Relaxed structures: In3GaAlSb5

One point defect at a time was put into In3GaAlSb5: In vacancy (site 2 of 3); Ga-on-Sb antisite (site 3 of 5); Sb vacancy (site 4 of 5). The perfect cell has 30 atoms. Its lattice was held, and the atoms relaxed.

In3GaAlSb5 (Imm2), relaxed in r2SCAN+D3(BJ):
{"group": "Imm2", "cell": {"a": 4.496, "b": 4.496, "c": 31.826}, "sites": [["Al", "2a", 0, 0, 0.5987], ["Ga", "2a", 0, 0, 0.4012], ["In", "2a", 0, 0, 0.1977], ["In", "2a", 0, 0, 0.8026], ["In", "2a", 0, 0, 0.9998], ["Sb", "2b", 0, 0.5, 0.1448], ["Sb", "2b", 0, 0.5, 0.3553], ["Sb", "2b", 0, 0.5, 0.5526], ["Sb", "2b", 0, 0.5, 0.7501], ["Sb", "2b", 0, 0.5, 0.9471]]}

A neutral In vacancy (site 2 of 3) in In3GaAlSb5 (Imm2), 30-atom cell, relaxed in r2SCAN:
29
Lattice="4.5204 4.5206 0 9.0408 -4.5206 0 2.2602 2.2603 -15.9927" pbc="T T T"
In 2.26 2.26 -15.966
In 6.79 2.258 -15.969
In 11.292 2.263 -15.969
Sb 4.536 2.264 -14.268
Sb 13.545 2.257 -14.268
Sb 9.041 2.26 -14.244
Al 9.092 -0.016 -12.74
Al 4.52 4.521 -12.734
Al 8.99 4.537 -12.74
Sb 6.781 0 -11.308
Sb 11.327 -0.246 -11.219
Sb 6.755 4.767 -11.219
In 11.422 2.157 -9.642
In 6.659 2.363 -9.642
Sb 9.404 -2.284 -8.172
Sb 4.157 2.284 -8.172
Sb 9.041 2.26 -8.002
In 4.52 4.521 -6.451
In 9.058 -0.089 -6.404
In 4.503 0.089 -6.404
Sb 2.247 -0.018 -4.674
Sb 6.781 0 -4.684
Sb 11.314 0.018 -4.674
Ga 6.773 -2.255 -3.186
Ga 2.26 2.26 -3.201
Ga 6.788 2.255 -3.186
Sb 9.038 -2.256 -1.694
Sb 4.523 2.256 -1.694
Sb 9.041 2.26 -1.688

A neutral In vacancy (site 2 of 3) in In3GaAlSb5 (Imm2), 30-atom cell, relaxed in PBEsol:
29
Lattice="4.5027 4.5035 0 9.0053 -4.5035 0 2.2513 2.2517 -15.8922" pbc="T T T"
In 6.772 2.247 -15.855
In 2.251 2.252 -15.85
In 11.239 2.256 -15.855
Sb 13.486 2.235 -14.149
Sb 4.525 2.269 -14.149
Sb 9.005 2.252 -14.112
Al 9.075 -0.03 -12.617
Al 4.503 4.503 -12.587
Al 8.936 4.534 -12.617
Sb 6.754 0 -11.212
Sb 11.285 -0.35 -11.05
Sb 6.726 4.853 -11.05
In 11.389 2.134 -9.564
In 6.621 2.369 -9.564
Sb 9.468 -2.282 -8.231
Sb 4.04 2.282 -8.231
Sb 9.005 2.252 -7.961
In 4.503 4.503 -6.484
In 9.029 -0.129 -6.404
In 4.479 0.129 -6.404
Sb 2.224 -0.016 -4.682
Sb 6.754 0 -4.694
Sb 11.284 0.016 -4.682
Ga 6.742 -2.245 -3.184
Ga 6.766 2.245 -3.184
Ga 2.251 2.252 -3.197
Sb 8.999 -2.245 -1.683
Sb 4.509 2.245 -1.683
Sb 9.005 2.252 -1.678

A neutral In vacancy (site 2 of 3) in In3GaAlSb5 (Imm2), 30-atom cell, relaxed in r2SCAN+D3(BJ):
29
Lattice="4.4963 4.4964 0 8.9927 -4.4964 0 2.2482 2.2482 -15.9128" pbc="T T T"
In 2.248 2.248 -15.883
In 6.756 2.244 -15.885
In 11.229 2.252 -15.885
Sb 8.993 2.248 -14.16
Sb 13.471 2.243 -14.189
Sb 4.514 2.254 -14.189
Al 9.05 -0.019 -12.664
Al 4.496 4.496 -12.656
Al 8.935 4.515 -12.664
Sb 6.745 0 -11.246
Sb 11.269 -0.279 -11.138
Sb 6.716 4.776 -11.138
In 11.37 2.137 -9.595
In 6.616 2.359 -9.595
Sb 9.396 -2.275 -8.158
Sb 4.093 2.275 -8.158
Sb 8.993 2.248 -7.967
In 9.013 -0.098 -6.382
In 4.476 0.098 -6.382
In 4.496 4.496 -6.435
Sb 2.231 -0.02 -4.656
Sb 6.745 0 -4.671
Sb 11.258 0.02 -4.656
Ga 6.736 -2.241 -3.174
Ga 2.248 2.248 -3.189
Ga 6.753 2.241 -3.174
Sb 8.989 -2.242 -1.686
Sb 4.5 2.242 -1.686
Sb 8.993 2.248 -1.681

A neutral Ga-on-Sb antisite (site 3 of 5) in In3GaAlSb5 (Imm2), 30-atom cell, relaxed in r2SCAN:
30
Lattice="4.5204 4.5206 0 9.0408 -4.5206 0 2.2602 2.2603 -15.9927" pbc="T T T"
Sb 4.52 2.26 -14.329
Sb 9.033 2.262 -14.321
Sb 13.569 2.259 -14.321
Al 9.041 0 -12.838
Al 4.531 4.516 -12.836
Al 9.031 4.525 -12.836
Sb 6.778 -0.003 -11.365
Sb 11.303 0.003 -11.365
Sb 6.781 4.521 -11.342
In 11.301 2.26 -9.658
In 11.305 -2.244 -9.647
In 6.777 2.244 -9.647
Sb 9.042 -2.285 -7.968
Sb 4.52 2.26 -7.953
Sb 9.039 2.285 -7.968
In 9.041 0 -6.314
In 4.35 0.007 -6.227
In 4.691 4.514 -6.227
Sb 6.74 0.017 -4.631
Sb 11.342 -0.017 -4.631
Ga 2.26 0 -4.537
Ga 2.273 2.158 -3.252
Ga 6.768 2.363 -3.252
Ga 6.781 -2.26 -3.158
Sb 9.062 -2.247 -1.734
Sb 9.019 2.247 -1.734
Sb 4.52 2.26 -1.734
In 9.038 -4.51 -0.036
In 4.523 -0.011 -0.036
In 9.041 0 -0.004

A neutral Ga-on-Sb antisite (site 3 of 5) in In3GaAlSb5 (Imm2), 30-atom cell, relaxed in PBEsol:
30
Lattice="4.5027 4.5035 0 9.0053 -4.5035 0 2.2513 2.2517 -15.8922" pbc="T T T"
Sb 13.517 2.25 -14.236
Sb 4.503 2.252 -14.246
Sb 8.996 2.254 -14.236
Al 9.005 0 -12.758
Al 4.515 4.498 -12.755
Al 8.993 4.509 -12.755
Sb 6.751 -0.003 -11.29
Sb 11.26 0.003 -11.29
Sb 6.754 4.503 -11.263
In 11.261 -2.234 -9.581
In 6.75 2.235 -9.581
In 11.257 2.252 -9.593
Sb 9.006 -2.279 -7.913
Sb 4.503 2.252 -7.897
Sb 9.005 2.279 -7.913
In 9.005 0 -6.273
In 4.329 0.008 -6.181
In 4.677 4.496 -6.181
Sb 6.712 0.016 -4.608
Sb 11.299 -0.016 -4.608
Ga 2.251 0 -4.508
Ga 2.267 2.155 -3.235
Ga 6.738 2.349 -3.235
Ga 6.754 -2.252 -3.14
Sb 9.031 -2.235 -1.729
Sb 8.98 2.235 -1.729
Sb 4.503 2.252 -1.726
In 9.004 -4.489 -0.04
In 4.504 -0.014 -0.04
In 9.005 0 -0.004

A neutral Ga-on-Sb antisite (site 3 of 5) in In3GaAlSb5 (Imm2), 30-atom cell, relaxed in r2SCAN+D3(BJ):
30
Lattice="4.4963 4.4964 0 8.9927 -4.4964 0 2.2482 2.2482 -15.9128" pbc="T T T"
Sb 4.496 2.248 -14.258
Sb 8.984 2.25 -14.25
Sb 13.497 2.247 -14.25
Al 8.993 0 -12.775
Al 4.507 4.492 -12.772
Al 8.982 4.501 -12.772
Sb 6.742 -0.003 -11.31
Sb 11.243 0.003 -11.31
Sb 6.745 4.496 -11.285
In 11.245 -2.231 -9.598
In 6.74 2.231 -9.598
In 11.241 2.248 -9.609
Sb 8.993 -2.274 -7.926
Sb 4.496 2.248 -7.911
Sb 8.992 2.274 -7.926
In 8.993 0 -6.28
In 4.319 0.008 -6.192
In 4.674 4.489 -6.192
Sb 6.701 0.017 -4.609
Sb 11.284 -0.017 -4.609
Ga 2.248 0 -4.508
Ga 2.263 2.147 -3.237
Ga 6.73 2.349 -3.237
Ga 6.745 -2.248 -3.145
Sb 9.016 -2.233 -1.729
Sb 4.496 2.248 -1.726
Sb 8.97 2.233 -1.729
In 8.991 -4.484 -0.038
In 4.498 -0.012 -0.038
In 8.993 0 -0.005

A neutral Sb vacancy (site 4 of 5) in In3GaAlSb5 (Imm2), 30-atom cell, relaxed in r2SCAN:
29
Lattice="4.5204 4.5206 0 9.0408 -4.5206 0 2.2602 2.2603 -15.9927" pbc="T T T"
In 11.192 2.276 -15.987
In 6.718 6.451 -15.939
Sb 8.79 2.371 -14.515
Sb 4.566 2.308 -14.409
Sb 13.461 2.256 -14.296
Al 8.953 0.102 -12.953
Al 9.053 4.544 -12.935
Al 13.45 -0.013 -12.84
Sb 6.75 -0.001 -11.381
Sb 11.19 0.016 -11.38
Sb 6.76 4.527 -11.431
In 11.246 -2.28 -9.696
In 6.799 2.275 -9.687
In 11.29 2.264 -9.662
Sb 4.505 2.257 -8.018
Sb 9.027 -2.332 -7.945
Sb 9.052 2.203 -7.941
In 4.536 -0.002 -6.327
In 9.155 -0.086 -6.242
In 4.463 4.452 -6.231
Sb 6.817 -0.112 -4.607
Sb 2.278 -0.042 -4.585
Sb 11.347 -0.183 -4.392
Ga 7.366 2.185 -3.421
Ga 6.811 -2.35 -3.06
Ga 2.407 2.018 -2.766
Sb 9.023 -2.426 -1.555
Sb 9.126 2.507 -1.516
In 4.249 0.923 -0.438

A neutral Sb vacancy (site 4 of 5) in In3GaAlSb5 (Imm2), 30-atom cell, relaxed in PBEsol:
29
Lattice="4.5027 4.5035 0 9.0053 -4.5035 0 2.2513 2.2517 -15.8922" pbc="T T T"
In 11.139 2.265 -15.876
In 6.688 6.405 -15.854
Sb 8.714 2.361 -14.457
Sb 4.565 2.292 -14.349
Sb 13.408 2.241 -14.208
Al 8.912 0.108 -12.887
Al 9.018 4.52 -12.873
Al 13.393 -0.029 -12.767
Sb 6.735 4.507 -11.368
Sb 6.72 -0.008 -11.312
Sb 11.138 0.012 -11.311
In 11.201 -2.276 -9.635
In 6.777 2.264 -9.63
In 11.248 2.25 -9.599
Sb 4.491 2.254 -7.967
Sb 8.993 -2.325 -7.889
Sb 9.018 2.193 -7.885
In 4.517 0.001 -6.282
In 9.12 -0.086 -6.192
In 4.444 4.437 -6.179
Sb 6.79 -0.11 -4.57
Sb 2.272 -0.033 -4.543
Sb 11.304 -0.185 -4.346
Ga 7.351 2.179 -3.374
Ga 6.784 -2.336 -3.03
Ga 2.412 2.021 -2.736
Sb 8.998 -2.419 -1.534
Sb 4.603 -1.985 -1.465
In 4.22 0.949 -0.488

A neutral Sb vacancy (site 4 of 5) in In3GaAlSb5 (Imm2), 30-atom cell, relaxed in r2SCAN+D3(BJ):
29
Lattice="4.4963 4.4964 0 8.9927 -4.4964 0 2.2482 2.2482 -15.9128" pbc="T T T"
In 11.141 2.259 -15.901
In 6.699 6.372 -15.89
Sb 8.737 2.366 -14.455
Sb 4.55 2.306 -14.349
Sb 13.412 2.248 -14.234
Al 8.906 0.108 -12.9
Al 9.01 4.529 -12.881
Al 13.381 -0.006 -12.781
Sb 6.728 4.506 -11.379
Sb 6.717 0 -11.329
Sb 11.129 0.021 -11.328
In 11.183 -2.264 -9.651
In 6.767 2.266 -9.642
In 11.229 2.256 -9.613
Sb 4.481 2.248 -7.981
Sb 8.977 -2.317 -7.901
Sb 9.003 2.188 -7.895
In 4.505 0 -6.292
In 9.101 -0.087 -6.196
In 4.428 4.428 -6.195
Sb 6.77 -0.113 -4.572
Sb 2.256 -0.042 -4.557
Sb 11.284 -0.195 -4.352
Ga 7.312 2.174 -3.384
Ga 6.771 -2.341 -3.036
Ga 2.4 1.996 -2.74
Sb 8.977 -2.422 -1.538
Sb 9.074 2.5 -1.494
In 4.227 0.934 -0.461
